Relaxed structures from a DFT study of Ni on Cd's site in CdS (P63mc)

They can include metastable forms and reference structures, such as a clean host or a free molecule. Learned potentials proposed many of the starting structures, and made any amorphous part.

A periodic cell (Cd23NiS24, atomic moments summing to 1.8 μB), relaxed in r2SCAN+rVV10:
48
Lattice="8.2872 0 -6.7361 -4.1436 7.1769 -6.7361 4.1436 7.1769 6.7361" pbc="T T T"
Cd 6.161 8.408 -10.185
S 4.11 4.779 -7.573
S 2.054 8.388 -7.615
S 6.187 8.371 -7.627
Cd 6.19 5.977 -6.76
Cd 4.224 2.389 -6.719
Cd 2.046 5.991 -6.738
Cd 8.272 9.535 -6.739
Cd 4.13 9.586 -6.741
S 8.282 2.414 -4.476
S 4.13 2.385 -4.17
S -2.05 5.972 -4.169
S 2.037 5.976 -4.188
S 6.205 5.994 -4.212
S -0.002 9.565 -4.229
S 4.148 9.572 -4.202
S 8.324 9.553 -4.189
S 6.226 13.171 -4.233
Cd 6.269 1.229 -3.436
Cd 8.279 4.746 -3.433
Cd 4.133 4.797 -3.379
Cd 2.067 8.374 -3.37
Cd 6.233 8.383 -3.365
Cd 4.157 11.979 -3.386
Cd 8.284 11.959 -3.382
Cd 2.056 1.191 -3.315
Cd -0.002 4.753 -3.281
S 8.315 4.807 -0.877
S 1.909 1.205 -0.754
S 4.117 4.777 -0.832
S 2.06 8.317 -0.827
S 6.273 8.375 -0.824
S -0.005 11.932 -0.84
S 4.126 11.952 -0.844
S -0.063 4.609 -0.721
S 10.582 8.52 -0.722
Ni 0.08 2.416 -0.051
Cd 4.08 2.361 -0.041
Cd 2.014 5.921 0.031
Cd 6.214 5.964 -0.02
Cd 10.394 6.053 -0.048
Cd 4.153 9.54 -0.03
Cd 2.057 13.133 0.021
S 6.219 5.992 2.529
S 4.164 9.577 2.511
S 2.071 6.017 2.577
Cd 4.15 4.778 3.352
Cd 2.126 8.408 3.454

A periodic cell (Cd23NiS24, charge +2), relaxed in r2SCAN+rVV10:
48
Lattice="8.2872 0 -6.7361 -4.1436 7.1769 -6.7361 4.1436 7.1769 6.7361" pbc="T T T"
Cd 6.155 8.411 -10.188
S 4.108 4.782 -7.57
S 2.028 8.405 -7.602
S 6.166 8.393 -7.644
Cd 4.228 2.407 -6.701
Cd 2.043 5.994 -6.716
Cd 6.158 6.008 -6.748
Cd 8.265 9.536 -6.723
Cd 4.118 9.6 -6.716
S 8.245 2.48 -4.556
S 4.115 2.394 -4.155
S -2.059 5.981 -4.157
S 2.003 5.973 -4.159
S 6.179 6.019 -4.214
S -0.03 9.562 -4.239
S 4.129 9.587 -4.189
S 8.315 9.556 -4.166
S 6.219 13.196 -4.234
Cd 6.231 1.231 -3.406
Cd 4.121 4.819 -3.38
Cd 8.241 4.808 -3.412
Cd 2.055 8.378 -3.366
Cd 6.211 8.403 -3.35
Cd 0.003 11.945 -3.377
Cd 4.144 11.988 -3.373
Cd 8.269 11.969 -3.378
Cd -0.02 4.736 -3.273
S 8.303 4.825 -0.871
S 4.094 4.78 -0.833
S 2.044 8.312 -0.822
S 6.291 8.381 -0.811
S -0.009 11.93 -0.834
S 4.126 11.97 -0.833
S 1.794 1.219 -0.742
S 10.683 8.561 -0.697
S -0.092 4.537 -0.635
Cd 4.149 9.553 -0.054
Ni 0.07 2.422 -0.022
Cd 4.049 2.38 -0.035
Cd 6.197 5.977 -0.001
Cd 10.398 6.023 -0.034
Cd 2.054 13.119 0.025
Cd 2.025 5.939 0.061
S 6.204 5.991 2.54
S 4.149 9.582 2.506
S 2.062 6.012 2.597
Cd 2.122 8.413 3.418
Cd 6.173 8.361 3.398

A periodic cell (Cd23NiS24, charge +2, atomic moments summing to 1.7 μB), relaxed in r2SCAN+rVV10:
48
Lattice="8.2872 0 -6.7361 -4.1436 7.1769 -6.7361 4.1436 7.1769 6.7361" pbc="T T T"
S 4.117 4.775 -7.578
S 6.206 8.339 -7.605
S 2.043 8.396 -7.602
Cd 6.211 5.93 -6.764
Cd 4.196 2.404 -6.705
Ni 8.271 2.388 -6.717
Cd -2.115 6.007 -6.705
Cd 2.048 5.993 -6.731
Cd 4.144 9.574 -6.732
S 8.297 2.387 -4.482
S 4.131 2.383 -4.168
S -2.053 5.973 -4.167
S 2.048 5.972 -4.187
S 6.22 5.977 -4.233
S 0.001 9.571 -4.229
S 4.152 9.577 -4.2
S 8.317 9.556 -4.189
S 6.224 13.176 -4.235
Cd 6.24 1.207 -3.405
Cd 4.143 4.799 -3.388
Cd 8.282 4.768 -3.42
Cd -2.079 8.386 -3.408
Cd 2.076 8.371 -3.372
Cd 6.232 8.372 -3.377
Cd 0.017 11.953 -3.381
Cd 4.146 11.979 -3.379
Cd 8.277 11.958 -3.382
Cd 2.027 1.217 -3.324
Cd 0.007 4.737 -3.325
S 8.311 4.798 -0.876
S 4.14 4.789 -0.847
S 2.061 8.312 -0.837
S 6.27 8.374 -0.839
S 0.005 11.944 -0.842
S 4.1 12.001 -0.841
S 1.805 1.332 -0.727
S -0.003 4.491 -0.739
S 10.6 8.522 -0.747
Cd 4.15 9.568 -0.069
Cd 4.091 2.403 -0.024
Cd 2.058 5.924 0.029
Cd 6.228 5.979 0.001
Cd 10.399 6.01 -0.031
Cd 0.001 9.537 0.002
S 6.219 6.015 2.544
S 4.151 9.573 2.479
S 2.078 5.994 2.563
Cd 2.121 8.402 3.392

A periodic cell (Cd23NiS24, charge +4), relaxed in r2SCAN+rVV10:
48
Lattice="8.2872 0 -6.7361 -4.1436 7.1769 -6.7361 4.1436 7.1769 6.7361" pbc="T T T"
Cd 4.213 4.799 -10.023
Cd 1.631 8.135 -9.941
S 4.213 4.814 -7.519
S 2.019 8.342 -7.53
S 6.269 8.372 -7.473
Cd 4.12 9.475 -6.757
Cd -2.005 5.995 -6.697
Cd 2.117 5.961 -6.655
Cd 6.28 5.966 -6.695
Cd 8.331 9.633 -6.655
Cd 0.065 9.659 -6.648
Cd 6.17 12.793 -6.626
S 7.225 1.75 -6.285
S 4.132 2.481 -4.181
S -2.054 6.022 -4.183
S 6.231 5.969 -4.202
S 4.179 9.605 -4.248
S 0.101 9.665 -4.155
S 6.293 13.132 -4.168
S 2.12 6.025 -4.139
S 8.301 9.601 -4.122
Cd 2.067 1.239 -3.357
Cd 0.049 4.811 -3.437
Cd 6.2 8.393 -3.421
Cd 4.166 4.849 -3.274
Cd 2.172 8.415 -3.346
Cd 4.197 11.931 -3.329
Cd 0.123 12.02 -3.274
Cd 8.338 5.309 -3.175
Cd -1.542 8.183 -3.136
S 10.07 8.212 -0.86
S 6.145 8.323 -0.886
S 2.058 1.337 -0.779
S 0.114 4.696 -0.84
S 8.203 4.713 -0.802
S 4.198 4.814 -0.775
S 2.021 8.353 -0.814
S 0.055 12.022 -0.768
S 4.185 12.003 -0.809
Ni 0.492 2.678 -0.352
Cd 4.094 9.586 -0.073
Cd 2.169 6.004 0.037
Cd 6.215 6.016 0.135
Cd 7.932 9.709 0.076
S 4.218 9.625 2.479
S 2.183 5.986 2.575
S 6.313 6.037 2.632
Cd 2.151 8.441 3.09

A periodic cell (Cd23NiS24, charge +4, atomic moments summing to 1.7 μB), relaxed in r2SCAN+rVV10:
48
Lattice="8.2872 0 -6.7361 -4.1436 7.1769 -6.7361 4.1436 7.1769 6.7361" pbc="T T T"
S 4.118 4.784 -7.584
S 6.208 8.334 -7.611
S 2.053 8.4 -7.61
Cd 6.219 5.927 -6.767
Cd 4.205 2.412 -6.7
Ni 8.287 2.394 -6.715
Cd -2.115 6.013 -6.699
Cd 2.058 6.007 -6.735
Cd 8.289 9.531 -6.731
Cd 4.149 9.579 -6.736
S 8.291 2.398 -4.486
S 4.128 2.38 -4.168
S -2.059 5.97 -4.165
S 2.04 5.972 -4.192
S 6.21 5.981 -4.237
S 8.315 9.548 -4.186
S -0.006 9.565 -4.232
S 4.144 9.573 -4.199
S 6.22 13.165 -4.234
Cd 6.236 1.203 -3.414
Cd 4.131 4.793 -3.382
Cd 8.274 4.778 -3.415
Cd -2.085 8.387 -3.413
Cd 2.06 8.369 -3.373
Cd 6.215 8.367 -3.37
Cd 0.005 11.946 -3.374
Cd 8.27 11.949 -3.384
Cd 4.14 11.974 -3.377
Cd 2.026 1.214 -3.333
Cd 0.001 4.732 -3.334
S 8.325 4.798 -0.877
S 4.15 4.791 -0.845
S 2.061 8.311 -0.833
S 6.28 8.384 -0.832
S 0.011 11.933 -0.836
S 4.1 12.009 -0.834
S 1.806 1.325 -0.729
S 0.001 4.492 -0.735
S 10.617 8.528 -0.74
Cd 4.156 9.568 -0.077
Cd 4.101 2.401 -0.032
Cd 2.069 5.921 0.033
Cd 6.237 5.982 0.002
Cd 10.401 6.02 -0.03
S 4.15 9.574 2.472
S 2.076 6.001 2.57
S 6.212 6.007 2.55
Cd 2.12 8.399 3.393

A periodic cell (Cd23NiS24, charge -2), relaxed in r2SCAN+rVV10:
48
Lattice="8.2872 0 -6.7361 -4.1436 7.1769 -6.7361 4.1436 7.1769 6.7361" pbc="T T T"
Cd 4.172 4.799 -10.107
Cd 6.129 8.43 -10.126
S 4.154 4.742 -7.561
S 2.036 8.348 -7.566
S 6.21 8.313 -7.564
Cd 6.335 5.857 -6.796
Cd -2.097 6.113 -6.756
Cd 8.27 9.57 -6.756
Ni 8.264 2.351 -6.707
Cd 2.07 5.937 -6.743
Cd 4.131 9.528 -6.737
S 8.292 2.365 -4.485
S 4.149 2.367 -4.188
S -2.039 5.999 -4.194
S 2.08 5.959 -4.192
S 6.255 5.955 -4.223
S -0.008 9.571 -4.206
S 4.156 9.565 -4.184
S 8.319 9.571 -4.201
S 6.233 13.166 -4.207
Cd 6.314 1.246 -3.394
Cd 8.316 4.65 -3.409
Cd 4.181 4.768 -3.371
Cd 6.252 8.347 -3.383
Cd 2.06 8.365 -3.378
Cd 4.163 11.982 -3.365
Cd 0.001 4.764 -3.257
Cd 2.064 1.227 -3.234
Cd 10.388 8.374 -3.244
S 4.128 4.765 -0.822
S 8.298 4.759 -0.841
S 2.04 8.315 -0.835
S 6.222 8.359 -0.837
S -0.007 11.976 -0.826
S 4.098 11.957 -0.822
S 1.796 1.358 -0.718
S 0.013 4.42 -0.748
S 10.598 8.505 -0.728
Cd 4.026 2.322 -0.043
Cd 1.952 5.869 -0.025
Cd 6.212 5.952 -0.003
Cd 10.345 6.087 -0.044
Cd 4.113 9.536 -0.003
Cd 8.38 9.48 -0.017
S 2.06 5.994 2.542
S 4.148 9.567 2.526
S 6.226 6.012 2.551
Cd 4.143 4.795 3.361

A periodic cell (Cd23NiS24, charge -1, atomic moments summing to 1 μB), relaxed in r2SCAN+rVV10:
48
Lattice="8.2872 0 -6.7361 -4.1436 7.1769 -6.7361 4.1436 7.1769 6.7361" pbc="T T T"
Cd 4.15 4.795 -10.116
Cd 6.157 8.408 -10.147
S 4.128 4.777 -7.569
S 6.197 8.348 -7.585
S 2.032 8.389 -7.586
Cd 6.27 5.92 -6.783
Cd 2.05 5.981 -6.751
Cd 4.13 9.576 -6.75
Cd 4.258 2.365 -6.746
Cd -2.093 6.053 -6.749
Cd 8.277 9.545 -6.746
S 8.294 2.391 -4.394
S 4.142 2.383 -4.194
S -2.051 5.982 -4.195
S 2.062 5.978 -4.205
S 6.218 5.983 -4.22
S -0.004 9.57 -4.231
S 4.149 9.573 -4.201
S 8.32 9.563 -4.196
S 6.225 13.174 -4.227
Cd 6.284 1.24 -3.412
Cd 8.287 4.713 -3.412
Cd 4.148 4.785 -3.376
Cd 2.063 8.373 -3.374
Cd 6.236 8.37 -3.374
Cd 4.155 11.983 -3.382
Cd 2.066 1.209 -3.285
Cd 0.002 4.771 -3.289
S 1.829 1.277 -0.774
S -0.031 4.542 -0.781
S 4.115 4.775 -0.825
S 8.317 4.81 -0.849
S 2.064 8.318 -0.829
S 6.269 8.38 -0.829
S 10.597 8.512 -0.763
S 0.002 11.947 -0.833
S 4.11 11.959 -0.84
Cd 4.02 2.337 -0.058
Cd 10.393 6.085 -0.054
Ni 0.024 2.409 0.038
Cd 1.968 5.896 -0.003
Cd 6.209 5.966 -0.018
Cd 4.149 9.547 -0.019
S 6.217 6.001 2.531
S 4.167 9.581 2.508
S 2.064 6.008 2.553
Cd 4.142 4.785 3.354
Cd 2.124 8.399 3.451

A periodic cell (Cd23NiS24, charge +1, atomic moments summing to 2.5 μB), relaxed in r2SCAN+rVV10:
48
Lattice="8.2872 0 -6.7361 -4.1436 7.1769 -6.7361 4.1436 7.1769 6.7361" pbc="T T T"
S 4.12 4.772 -7.577
S 6.204 8.337 -7.607
S 2.041 8.393 -7.606
Cd 6.217 5.924 -6.767
Cd 4.19 2.397 -6.708
Ni 8.27 2.384 -6.725
Cd -2.116 6.011 -6.712
Cd 2.047 5.989 -6.738
Cd 8.282 9.538 -6.739
Cd 4.139 9.568 -6.733
S 8.296 2.392 -4.473
S 4.135 2.388 -4.167
S -2.05 5.974 -4.169
S 2.047 5.977 -4.191
S 6.22 5.979 -4.232
S 0.003 9.572 -4.225
S 4.153 9.576 -4.199
S 8.317 9.559 -4.191
S 6.224 13.172 -4.232
Cd 6.247 1.212 -3.415
Cd 4.144 4.803 -3.387
Cd 8.287 4.769 -3.423
Cd -2.08 8.39 -3.416
Cd 2.075 8.373 -3.373
Cd 6.235 8.374 -3.378
Cd 0.018 11.957 -3.38
Cd 4.151 11.979 -3.378
Cd 8.281 11.961 -3.384
Cd 2.04 1.217 -3.321
Cd 0.011 4.74 -3.327
S 8.308 4.79 -0.875
S 4.142 4.791 -0.844
S 2.059 8.313 -0.833
S 6.262 8.375 -0.837
S -0.001 11.945 -0.838
S 4.1 11.993 -0.836
S 1.825 1.331 -0.728
S 0.005 4.504 -0.742
S 10.575 8.509 -0.742
Cd 4.145 9.56 -0.055
Cd 4.092 2.403 -0.025
Cd 2.053 5.922 0.027
Cd 6.224 5.978 -0.003
Cd 10.387 6.013 -0.032
S 6.221 6.012 2.546
S 4.154 9.571 2.493
S 2.081 6 2.564
Cd 2.118 8.405 3.401

A periodic cell (Cd23NiS24, charge +3, atomic moments summing to 0.8 μB), relaxed in r2SCAN+rVV10:
48
Lattice="8.2872 0 -6.7361 -4.1436 7.1769 -6.7361 4.1436 7.1769 6.7361" pbc="T T T"
Cd 4.195 4.787 -10.02
Cd 1.642 8.133 -9.944
S 4.161 4.798 -7.516
S 2.046 8.342 -7.531
S 6.25 8.365 -7.483
Cd 4.127 9.513 -6.762
Cd -2.046 5.967 -6.705
Cd 2.078 5.951 -6.656
Cd 6.215 5.958 -6.691
Cd 0.038 9.608 -6.674
Cd 6.182 12.941 -6.659
Cd 8.312 9.599 -6.636
S 7.433 1.871 -6.233
S 4.14 2.471 -4.193
S -2.067 5.996 -4.183
S 6.198 5.984 -4.189
S 4.168 9.598 -4.247
S 0.078 9.652 -4.167
S 6.274 13.12 -4.174
S 2.1 6.025 -4.14
S 8.309 9.577 -4.105
Cd 2.076 1.222 -3.375
Cd 0.037 4.803 -3.407
Cd 6.188 8.404 -3.39
Cd 4.143 4.835 -3.273
Cd 2.155 8.416 -3.341
Cd 4.178 11.929 -3.333
Cd 0.099 12.007 -3.268
Cd 8.32 5.33 -3.183
Cd -1.554 8.158 -3.145
S 6.165 8.322 -0.858
S 2.09 1.233 -0.809
S 8.225 4.748 -0.799
S 0.034 4.768 -0.829
S 4.156 4.79 -0.769
S 10.222 8.299 -0.807
S 2.031 8.37 -0.809
S 0.02 11.977 -0.762
S 4.158 11.984 -0.811
Ni 0.649 2.762 -0.491
Cd 4.114 9.575 -0.054
Cd 2.115 6.007 0.024
Cd 8.058 9.64 0.041
Cd 6.185 5.99 0.104
S 4.215 9.619 2.495
S 2.173 5.998 2.571
S 6.284 6.014 2.609
Cd 2.167 8.441 3.185

A periodic cell (Cd47NiS48, atomic moments summing to 1.8 μB), relaxed in r2SCAN+rVV10:
96
Lattice="0 0 13.4722 12.4308 7.1769 0 0 14.3539 0" pbc="T T T"
Cd 6.236 5.99 -0.001
Ni 0.031 2.432 0.097
S 12.42 9.54 2.398
S 4.13 2.391 2.514
S 2.061 5.965 2.516
S 6.218 5.984 2.542
S 0.004 9.574 2.538
S 4.14 9.571 2.53
S 8.295 9.572 2.53
S 10.373 13.142 2.51
S 2.072 13.166 2.52
S 6.223 13.158 2.538
S 8.291 16.739 2.531
S 10.363 20.335 2.526
Cd 2.052 1.207 3.331
Cd -0.001 4.739 3.322
Cd 4.139 4.78 3.36
Cd 2.071 8.362 3.359
Cd 6.217 8.381 3.369
Cd 10.366 8.373 3.35
Cd 0.007 11.97 3.369
Cd 4.142 11.967 3.36
Cd 8.299 11.965 3.368
Cd 10.366 15.537 3.356
Cd 6.207 15.556 3.359
Cd 8.292 19.136 3.368
S 0.001 4.781 5.863
S 4.145 4.782 5.902
S 2.076 8.373 5.901
S 6.223 8.383 5.913
S 10.357 8.373 5.886
S 0.004 11.967 5.913
S 4.138 11.966 5.904
S 8.292 11.963 5.91
S 10.361 15.543 5.9
S 2.075 15.55 5.87
S 6.215 15.555 5.903
S 8.299 19.142 5.913
Cd 0.003 2.391 6.699
Cd 4.134 2.386 6.739
Cd 2.062 5.973 6.726
Cd 6.218 5.983 6.737
Cd 0.002 9.568 6.735
Cd 4.146 9.573 6.748
Cd 10.375 13.15 6.738
Cd 2.074 13.175 6.742
Cd 6.215 13.16 6.735
Cd 8.292 16.746 6.742
Cd 10.366 5.996 6.756
Cd 8.303 9.569 6.753
S 0.011 2.399 9.212
S 2.063 5.976 9.27
S 6.228 5.984 9.279
S 10.368 6.022 9.298
S 0.01 9.576 9.277
S 4.155 9.576 9.292
S 8.329 9.552 9.297
S 10.388 13.148 9.279
S 2.081 13.19 9.288
S 6.229 13.157 9.277
S 4.13 16.73 9.284
S 8.301 16.747 9.289
Cd 0.013 4.754 10.13
Cd 4.147 4.781 10.09
Cd 8.305 4.794 10.116
Cd 2.078 8.37 10.114
Cd 6.237 8.379 10.118
Cd 0.008 11.974 10.095
Cd 4.148 11.973 10.116
Cd 8.303 11.956 10.094
Cd 10.374 15.544 10.114
Cd 6.221 15.552 10.112
Cd 2.041 1.221 10.156
Cd 10.422 8.409 10.178
S 4.162 4.794 12.629
S 0.004 11.957 12.633
S 8.287 11.961 12.633
S 1.849 1.322 12.697
S 2.073 8.329 12.655
S 6.27 8.403 12.661
S 10.612 8.519 12.716
S 12.429 11.724 12.67
S 4.104 12.003 12.656
S 10.372 15.502 12.653
S 6.173 15.567 12.654
S 8.342 19.166 12.66
Cd 4.054 2.39 13.442
Cd 2.03 5.905 13.446
Cd 10.409 13.08 13.441
Cd 10.412 6.071 13.456
Cd 0.005 9.564 13.47
Cd 4.148 9.58 13.46
Cd 8.394 9.565 13.461
Cd 2.025 13.244 13.453
Cd 6.215 13.159 13.47
Cd 8.293 16.742 13.459

A periodic cell (Cd47NiS48, charge -1, atomic moments summing to 1 μB), relaxed in r2SCAN+rVV10:
96
Lattice="0 0 13.4722 12.4308 7.1769 0 0 14.3539 0" pbc="T T T"
Ni 12.404 9.562 0.05
S 0.015 2.401 2.342
S 2.068 5.98 2.53
S 6.212 5.978 2.537
S 10.363 5.996 2.518
S 0.002 9.574 2.537
S 4.15 9.569 2.536
S 8.307 9.561 2.525
S 10.374 13.149 2.516
S 2.073 13.17 2.525
S 6.222 13.154 2.537
S 4.136 16.739 2.515
S 8.289 16.748 2.531
Cd 2.015 1.233 3.317
Cd 0.005 4.715 3.321
Cd 10.441 8.414 3.313
Cd 4.134 4.772 3.353
Cd 8.303 4.797 3.353
Cd 2.073 8.365 3.361
Cd 6.235 8.376 3.358
Cd 4.137 11.968 3.36
Cd 8.305 11.954 3.351
Cd 10.361 15.535 3.352
Cd 6.204 15.556 3.353
Cd 12.427 19.156 3.352
S 2.069 1.199 5.867
S -0.001 4.785 5.87
S 4.144 4.782 5.903
S 8.296 4.79 5.902
S 2.076 8.37 5.909
S 6.224 8.378 5.906
S 10.368 8.378 5.865
S 0.001 11.965 5.902
S 4.139 11.963 5.908
S 8.291 11.962 5.9
S 10.358 15.544 5.901
S 6.212 15.555 5.903
Cd 0.002 2.395 6.718
Cd 4.127 2.387 6.745
Cd 2.061 5.968 6.74
Cd 6.217 5.981 6.736
Cd 10.366 6.003 6.74
Cd 0 9.57 6.736
Cd 4.148 9.568 6.746
Cd 8.311 9.565 6.74
Cd 10.372 13.147 6.746
Cd 2.068 13.176 6.742
Cd 6.218 13.159 6.736
Cd 8.289 16.749 6.736
S 0.002 2.399 9.235
S 2.055 5.971 9.279
S 6.213 5.98 9.276
S 10.365 6.006 9.279
S 0.006 9.575 9.277
S 4.152 9.569 9.29
S 8.314 9.559 9.279
S 10.385 13.147 9.287
S 2.078 13.188 9.285
S 6.224 13.156 9.278
S 4.123 16.732 9.286
S 8.291 16.749 9.28
Cd 4.134 4.78 10.111
Cd 8.299 4.798 10.113
Cd 2.074 8.362 10.119
Cd 6.237 8.376 10.12
Cd 0.006 11.976 10.108
Cd 4.141 11.97 10.119
Cd 8.303 11.954 10.111
Cd 10.366 15.543 10.114
Cd 6.212 15.554 10.114
Cd 2.032 1.223 10.195
Cd 0.007 4.748 10.197
Cd 10.4 8.396 10.186
S 4.142 4.788 12.644
S 8.292 11.95 12.646
S 12.423 19.131 12.643
S 1.838 1.33 12.711
S 0.032 4.53 12.706
S 2.073 8.34 12.656
S 6.252 8.392 12.658
S 10.565 8.47 12.694
S 4.099 11.996 12.658
S 10.359 15.494 12.654
S 6.165 15.562 12.654
S 8.309 19.145 12.65
Cd 4.02 2.368 13.433
Cd 10.377 6.076 13.435
Cd 8.405 9.528 13.446
Cd 10.451 13.059 13.432
Cd 2.021 13.268 13.447
Cd 1.997 5.91 13.452
Cd 6.214 5.979 13.462
Cd 4.147 9.575 13.46
Cd 6.217 13.152 13.461
Cd 8.279 16.735 13.454
Cd 12.427 16.737 13.462

A periodic cell (Cd47NiS48, charge +1, atomic moments summing to 2.5 μB), relaxed in r2SCAN+rVV10:
96
Lattice="0 0 13.4722 12.4308 7.1769 0 0 14.3539 0" pbc="T T T"
Ni 0.004 2.388 0.001
Cd 2.05 5.912 0.013
Cd 6.221 5.984 0
Cd 8.344 9.581 0.015
Cd 2.016 13.186 0.018
Cd 6.198 13.157 0.002
Cd 12.425 16.729 0.001
S 0.001 2.396 2.253
S 4.134 2.396 2.525
S 2.073 5.968 2.537
S 6.221 5.982 2.538
S 10.37 5.989 2.521
S 0 9.565 2.538
S 4.144 9.569 2.534
S 8.299 9.575 2.538
S 10.36 13.144 2.523
S 2.062 13.164 2.54
S 6.211 13.16 2.539
S 8.289 16.746 2.525
Cd 2.054 1.213 3.311
Cd 10.386 8.383 3.312
Cd 12.427 11.941 3.311
Cd 4.157 4.784 3.381
Cd 2.072 8.373 3.38
Cd 6.217 8.373 3.381
Cd 4.143 11.961 3.381
Cd 8.282 11.972 3.382
Cd 10.357 15.542 3.37
Cd 6.214 15.555 3.372
Cd 8.297 19.14 3.37
Cd 12.424 19.13 3.381
S 2.056 1.209 5.842
S 10.381 8.384 5.845
S 12.43 11.94 5.843
S 4.14 4.778 5.92
S 2.073 8.362 5.919
S 6.223 8.38 5.921
S 4.131 11.966 5.92
S 8.294 11.962 5.921
S 10.358 15.534 5.91
S 6.203 15.557 5.912
S 8.301 19.145 5.911
S 12.428 19.144 5.92
Cd 0.003 2.393 6.705
Cd 4.125 2.384 6.748
Cd 2.056 5.965 6.74
Cd 6.22 5.98 6.737
Cd 10.363 6.003 6.746
Cd 8.309 9.564 6.739
Cd 10.377 13.143 6.747
Cd 2.065 13.18 6.742
Cd 6.212 13.16 6.737
Cd 8.288 16.745 6.733
Cd 12.428 16.742 6.737
Cd 4.143 9.569 6.751
S 0.003 2.392 9.24
S 4.112 2.374 9.304
S 2.041 5.961 9.294
S 6.218 5.983 9.277
S 10.362 6.019 9.302
S 8.319 9.549 9.293
S 0.003 9.565 9.277
S 4.144 9.569 9.294
S 10.393 13.133 9.303
S 2.072 13.194 9.297
S 6.213 13.157 9.278
S 8.29 16.744 9.276
Cd 2.033 1.215 10.148
Cd 4.144 4.787 10.084
Cd 8.293 4.786 10.095
Cd 2.071 8.363 10.107
Cd 6.224 8.376 10.107
Cd 10.4 8.401 10.143
Cd 0.002 11.96 10.081
Cd 4.137 11.966 10.106
Cd 8.286 11.958 10.08
Cd 10.361 15.541 10.095
Cd 6.213 15.551 10.097
Cd 0.006 4.737 10.152
S 4.139 4.784 12.624
S 8.326 4.817 12.643
S 8.274 11.954 12.62
S 10.364 15.489 12.642
S 6.154 15.56 12.644
S 12.425 19.13 12.621
S 1.837 1.309 12.733
S 2.053 8.31 12.652
S 6.265 8.392 12.652
S 10.592 8.511 12.729
S 12.417 11.694 12.737
S 4.091 11.996 12.652
Cd 4.077 2.406 13.467
Cd 10.399 6.022 13.462
Cd 4.136 9.565 13.463
Cd 10.356 13.094 13.465
Cd 8.281 16.74 13.454

A periodic cell (Cd23NiS24, charge +1, net moment 3 μB), relaxed in HSE06:
48
Lattice="8.2872 0 -6.7361 -4.1436 7.1769 -6.7361 4.1436 7.1769 6.7361" pbc="T T T"
S 4.118 4.779 -7.58
S 6.202 8.343 -7.611
S 2.046 8.391 -7.606
Cd 6.198 5.94 -6.761
Cd 4.168 2.413 -6.701
Ni 8.279 2.387 -6.733
Cd -2.113 5.987 -6.702
Cd 2.047 5.989 -6.736
Cd 8.281 9.541 -6.738
Cd 4.14 9.568 -6.729
S 8.293 2.395 -4.464
S 4.131 2.39 -4.164
S -2.053 5.97 -4.164
S 2.05 5.977 -4.189
S 6.218 5.983 -4.23
S 0.006 9.575 -4.224
S 4.151 9.576 -4.197
S 8.314 9.555 -4.19
S 6.223 13.167 -4.227
Cd 6.228 1.199 -3.411
Cd 4.144 4.806 -3.387
Cd 8.282 4.786 -3.416
Cd -2.063 8.382 -3.416
Cd 2.076 8.373 -3.374
Cd 6.23 8.375 -3.377
Cd 0.024 11.959 -3.381
Cd 4.15 11.975 -3.375
Cd 8.279 11.954 -3.385
Cd 2.036 1.214 -3.344
Cd 0.014 4.74 -3.348
S 8.307 4.791 -0.874
S 4.145 4.792 -0.845
S 2.054 8.316 -0.834
S 6.265 8.375 -0.837
S 0.003 11.942 -0.84
S 4.103 11.994 -0.835
S 1.843 1.309 -0.737
S 0.001 4.529 -0.74
S 10.564 8.499 -0.744
Cd 4.144 9.562 -0.063
Cd 4.11 2.412 -0.019
Cd 2.074 5.935 0.035
Cd 6.226 5.98 0
Cd 10.389 5.985 -0.022
S 6.225 6.01 2.547
S 4.153 9.571 2.484
S 2.08 5.997 2.571
Cd 2.117 8.405 3.378

A periodic cell (Cd23NiS24, net moment 2 μB), relaxed in HSE06:
48
Lattice="8.2872 0 -6.7361 -4.1436 7.1769 -6.7361 4.1436 7.1769 6.7361" pbc="T T T"
S 4.108 4.782 -7.572
S 2.062 8.385 -7.615
S 6.19 8.37 -7.617
Cd 6.183 5.978 -6.757
Cd 4.21 2.395 -6.717
Cd 2.043 5.99 -6.739
Cd 8.275 9.537 -6.74
Cd 4.133 9.586 -6.739
S 8.291 2.413 -4.433
S 4.132 2.391 -4.171
S -2.059 5.969 -4.174
S 2.044 5.979 -4.192
S 6.199 5.993 -4.212
S 0 9.569 -4.229
S 4.147 9.57 -4.201
S 8.314 9.557 -4.192
S 6.222 13.166 -4.23
Cd 6.261 1.222 -3.435
Cd 4.132 4.798 -3.374
Cd 8.277 4.759 -3.429
Cd -2.111 8.4 -3.44
Cd 2.066 8.374 -3.371
Cd 6.231 8.38 -3.364
Cd 0.008 11.954 -3.382
Cd 4.154 11.975 -3.385
Cd 8.28 11.958 -3.379
Cd 2.06 1.188 -3.327
Cd 0 4.761 -3.296
S 8.31 4.804 -0.874
S 1.941 1.196 -0.766
S 4.121 4.779 -0.828
S 2.064 8.33 -0.83
S 6.265 8.376 -0.825
S -0.004 11.932 -0.838
S 4.126 11.95 -0.844
S -0.054 4.64 -0.736
S 10.547 8.499 -0.746
Ni 0.07 2.412 -0.048
Cd 4.099 2.366 -0.039
Cd 2.026 5.935 0.028
Cd 6.215 5.968 -0.021
Cd 10.392 6.04 -0.043
Cd 4.153 9.543 -0.02
Cd 2.057 13.125 0.022
S 6.219 5.986 2.527
S 4.163 9.577 2.523
S 2.076 6.007 2.571
Cd 2.116 8.403 3.434
